Computed properties of TiV3Mo2C3 (P3m1)

This crystal was built from TiNb3Mo2C3 (P3m1; itself made from Nb2C by substitution) by replacing Nb by V.

How was it computed?
We optimised the atoms and lattice with plane-wave r2SCAN in our DFT code, keeping the symmetry. We then ran the hybrid HSE06 (our DFT code) on the result. For comparison we relaxed it with the machine-learned potential MACE-MPA-0 and optPBE-vdW (VASP).

Computing times, on virtual CPUs of a shared AMD EPYC server
Method | k-points | One run
r2SCAN (our DFT code) | 11×11×2 | 34 s on 1 CPU
r2SCAN (VASP) | 11×11×2 | not given
optPBE-vdW (VASP) | 11×11×2 | not given
revTPSS (VASP) | 11×11×2 | not given
HSE06 (our DFT code) | 10×10×2 | 80 s on 2 CPUs
MACE-MPA-0 | n/a | under 1 s on 1 CPU
One run is the wall time to compute the 9-atom cell from scratch, at fixed geometry with those k-points, plus any analysis of its bands, orbitals and charges, which differs between methods.

The formation energy's elemental references include diamond-cubic C. HSE06 tends to make a metal's bands too wide and its moments too large, so a GGA is often nearer to measurement. optPBE-vdW is a nonlocal van der Waals functional whose exchange was fitted to molecular dimers. The density of states is a broadened average over interpolated bands, and can be 20% or more from the value at the Fermi level itself.

Where are the atoms?
The crystal is trigonal (P3m1). Its primitive cell in fractional coordinates:
a, b, c = 2.959, 2.959, 13.835 Å; α, β, γ = 90°, 90°, 120°
C 0.3333 0.6667 0.9974
C 0.3333 0.6667 0.3314
C 0.3333 0.6667 0.667
Ti 0 0 0.5795
V 0 0 0.2508
V 0.6667 0.3333 0.4114
V 0 0 0.9193
Mo 0.6667 0.3333 0.0868
Mo 0.6667 0.3333 0.7565

What does the calculation predict?
Formation energy (eV/atom): r2SCAN gives −0.490, MACE-MPA-0 gives −0.409, optPBE-vdW gives −0.443
Volume per atom (Å³): r2SCAN gives 11.66, MACE-MPA-0 gives 11.85, optPBE-vdW gives 11.87
Bulk modulus (GPa): MACE-MPA-0 gives 249
Density of states at E_F (states/eV per atom): r2SCAN gives 0.58, HSE06 gives 0.40, optPBE-vdW gives 0.63

It has no band gap in r2SCAN, and the states at the Fermi level are mainly V d and Mo d. It has none in HSE06 either.

What is known of its stability?
At 0 K, PBEsol in our DFT code finds an imaginary vibration in a supercell of 450 atoms, which may only come from too few k-points.